Orthorhombic Ba2SnOS3 from first principles

Ba2SnOS3 was modelled from Ba2HfOS3 (Immm) by replacing Hf by Sn.

r2SCAN: meta-GGA DFT (our DFT code), gave the structure
HSE06: hybrid DFT (our DFT code), relaxed for itself
PBEsol: plane-wave DFT (VASP), relaxed for itself
MACE-MPA-0: machine-learned potential, relaxed for itself

Computing times, on virtual CPUs of a shared AMD EPYC server
Method | k-points | One run
r2SCAN (our DFT code) | 6×6×6 | 48 s on 1 CPU
PBEsol (VASP) | 6×6×6 | not given
r2SCAN+D3(BJ) (our DFT code) | 6×6×6 | 27 s on 1 CPU
MS-PBEl (VASP) | 6×6×6 | not given
DD-PBE0 (our DFT code) | 4×4×4 | 69 s on 1 CPU
HSE06 (our DFT code) | 4×4×4 | 75 s on 1 CPU
MACE-MPA-0 | n/a | under 1 s on 1 CPU
One run is the wall time to compute the 7-atom cell from scratch, at fixed geometry with those k-points, plus any analysis of its bands, orbitals and charges, which differs between methods. One run of DD-PBE0 (our DFT code) leaves out the run for its permittivity. Semilocal runs correct the energies, forces and stresses of HSE06 (our DFT code) for a coarse k-mesh, and a single run's time leaves them out.

A machine-learned potential finds that this structure, once disturbed, distorts and gains at least 14 meV per atom. The formation energy's elemental references include the S8 molecule. The HSE06 k-mesh is coarse, which can put its gap about 0.05 eV off.

Property | r2SCAN | HSE06 | PBEsol | MACE-MPA-0
Band gap (eV) | 1.07 | 1.67 | 0.75 | n/a
Formation energy (eV/atom) | −1.863 | −1.716 | −1.675 | −1.591
Volume per atom (Å³) | 24.33 | 24.14 | 23.66 | 24.89
Bulk modulus (GPa) | n/a | 62 | 64 | 49
Harmonic-mean electron mass (m_e) | 0.337 | 0.339 | 0.296 | n/a
Harmonic-mean hole mass (m_e) | n/a | 0.71 | n/a | n/a

In r2SCAN the gap is direct; the valence edge is mainly S p; the conduction edge is mainly S p and Sn s. Local-orbital optB88-vdW in the program SIESTA disagrees on the band gap, giving 0.33 eV.

At 0 K, r2SCAN finds it unstable, with imaginary vibration at the zone centre (down to 41i cm⁻¹).

The crystal is orthorhombic (Immm). Its primitive cell in POSCAR format:
Ba2SnOS3
1.0
-4.2115 0 0
0 5.0469 0
2.1058 -2.5234 -8.0117
O S Ba Sn
1 3 2 1
Direct
0.5 0 0
0 0.5 0
0.8401 0.8401 0.6801
0.1599 0.1599 0.3199
0.6423 0.6423 0.2845
0.3577 0.3577 0.7155
0 0 0

Ba has 7 S at 3.10 to 3.30 Å; Sn has 2 O at 2.11 and 4 S at 2.52 to 2.56 Å.